Relaxed structures: Ge13Si3

In Ge13Si3, every Si atom was replaced by C or Sn. Each began in the structure of Ge13Si3, and the atoms and the lattice relaxed within its symmetry.

Ge13Sn3 (Cm), relaxed in PBEsol (GPAW):
{"group": "Cm", "cell": {"a": 13.561, "b": 8.229, "c": 9.853, "beta": 133.46}, "sites": [["Ge", "2a", 0.0413, 0, 0.6527], ["Ge", "2a", 0.0481, 0.5, 0.6482], ["Ge", "2a", 0.1217, 0, 0.322], ["Ge", "2a", 0.1346, 0.5, 0.3317], ["Ge", "2a", 0.3636, 0.5, 0.6641], ["Ge", "2a", 0.4417, 0.5, 0.3302], ["Ge", "2a", 0.4483, 0, 0.3281], ["Ge", "4b", 0.1167, 0.2472, 0.1724], ["Ge", "4b", 0.3043, 0.248, 0.1796], ["Ge", "4b", 0.3975, 0.2587, 0.8428], ["Sn", "2a", 0.3631, 0, 0.6615], ["Sn", "4b", 0.2004, 0.2498, 0.8359]]}
